Relaxed structures: Fe3Pt2Ni

Films of Fe3Pt2Ni with (110) faces were cut to different thicknesses. Each has the bulk's composition, and bare surfaces. Indices refer to the conventional cell of the ordered crystal (P4/mmm). The in-plane lattice was held at the bulk's, and all atoms relaxed.

Fe3Pt2Ni (P4/mmm), spin-polarized, relaxed in PBEsol:
{"group": "P4/mmm", "cell": {"a": 2.644, "c": 10.821}, "sites": [["Fe", "1b", 0, 0, 0.5], ["Fe", "2g", 0, 0, 0.1518], ["Ni", "1c", 0.5, 0.5, 0], ["Pt", "2h", 0.5, 0.5, 0.3258]]}

The (110) surface of Fe3Pt2Ni (P4/mmm), 3.7 Å film, spin-polarized, relaxed in PBEsol:
12
Lattice="10.8193 0 0 0 3.7383 0 0 0 14.8698" pbc="T T F"
Pt 3.555 0 6.487
Pt 7.264 0 6.487
Fe 1.691 1.869 6.601
Fe 5.41 1.869 6.58
Fe 9.129 1.869 6.601
Ni 0 0 6.652
Ni 0 1.869 8.218
Fe 1.691 0 8.269
Fe 5.41 0 8.29
Fe 9.129 0 8.269
Pt 3.555 1.869 8.382
Pt 7.264 1.869 8.382

The (110) surface of Fe3Pt2Ni (P4/mmm), 3.7 Å film, spin-polarized, relaxed in r2SCAN:
12
Lattice="10.8712 0 0 0 3.8 0 0 0 14.8698" pbc="T T F"
Fe 1.622 1.9 6.422
Fe 9.249 1.9 6.422
Pt 3.462 0 6.502
Pt 7.41 0 6.502
Fe 5.436 1.9 6.581
Ni 0 0 6.667
Ni 0 1.9 8.203
Fe 5.436 0 8.289
Fe 1.622 0 8.448
Fe 9.249 0 8.448
Pt 3.462 1.9 8.368
Pt 7.41 1.9 8.368

The (110) surface of Fe3Pt2Ni (P4/mmm), 5.6 Å film, spin-polarized, relaxed in PBEsol:
18
Lattice="10.8193 0 0 0 3.7383 0 0 0 16.7397" pbc="T T F"
Pt 3.541 0 6.465
Pt 7.278 0 6.465
Fe 5.41 1.869 6.511
Fe 1.633 1.869 6.585
Fe 9.187 1.869 6.585
Ni 0 0 6.717
Fe 1.71 0 8.37
Fe 5.41 0 8.37
Fe 9.109 0 8.37
Ni 0 1.869 8.37
Pt 3.557 1.869 8.37
Pt 7.263 1.869 8.37
Ni 0 0 10.022
Fe 1.633 1.869 10.155
Fe 5.41 1.869 10.229
Fe 9.187 1.869 10.155
Pt 3.541 0 10.275
Pt 7.278 0 10.275

The (110) surface of Fe3Pt2Ni (P4/mmm), 5.6 Å film, spin-polarized, relaxed in r2SCAN:
18
Lattice="10.8712 0 0 0 3.8 0 0 0 16.7397" pbc="T T F"
Pt 3.549 0 6.459
Pt 7.322 0 6.459
Fe 1.585 1.9 6.5
Fe 5.436 1.9 6.506
Fe 9.286 1.9 6.5
Ni 0 0 6.705
Fe 1.725 0 8.37
Fe 5.436 0 8.37
Fe 9.147 0 8.37
Ni 0 1.9 8.37
Pt 3.536 1.9 8.37
Pt 7.336 1.9 8.37
Ni 0 0 10.035
Fe 1.585 1.9 10.239
Fe 5.436 1.9 10.234
Fe 9.286 1.9 10.239
Pt 3.549 0 10.281
Pt 7.322 0 10.281

The (110) surface of Fe3Pt2Ni (P4/mmm), 7.5 Å film, spin-polarized, relaxed in PBEsol:
24
Lattice="10.8193 0 0 0 3.7383 0 0 0 18.6095" pbc="T T F"
Pt 3.493 0 6.465
Pt 7.326 0 6.465
Fe 5.41 1.869 6.501
Fe 1.593 1.869 6.647
Fe 9.226 1.869 6.647
Ni 0 0 6.776
Fe 5.41 0 8.28
Pt 3.577 1.869 8.347
Pt 7.243 1.869 8.347
Fe 1.704 0 8.4
Fe 9.115 0 8.4
Ni 0 1.869 8.459
Ni 0 0 10.15
Fe 1.704 1.869 10.209
Fe 9.115 1.869 10.209
Pt 3.577 0 10.263
Pt 7.243 0 10.263
Fe 5.41 1.869 10.329
Ni 0 1.869 11.833
Fe 1.593 0 11.963
Fe 9.226 0 11.963
Fe 5.41 0 12.109
Pt 3.493 1.869 12.144
Pt 7.326 1.869 12.144

The (110) surface of Fe3Pt2Ni (P4/mmm), 7.5 Å film, spin-polarized, relaxed in r2SCAN:
24
Lattice="10.8712 0 0 0 3.8 0 0 0 18.6095" pbc="T T F"
Pt 3.497 0 6.427
Pt 7.375 0 6.427
Fe 5.436 1.9 6.443
Fe 1.57 1.9 6.511
Fe 9.301 1.9 6.511
Ni 0 0 6.735
Fe 5.436 0 8.272
Pt 3.573 1.9 8.325
Pt 7.298 1.9 8.325
Fe 1.707 0 8.396
Fe 9.164 0 8.396
Ni 0 1.9 8.415
Ni 0 0 10.195
Fe 1.707 1.9 10.214
Fe 9.164 1.9 10.214
Pt 3.573 0 10.285
Pt 7.298 0 10.285
Fe 5.436 1.9 10.338
Ni 0 1.9 11.874
Fe 1.57 0 12.099
Fe 9.301 0 12.099
Fe 5.436 0 12.166
Pt 3.497 1.9 12.183
Pt 7.375 1.9 12.183
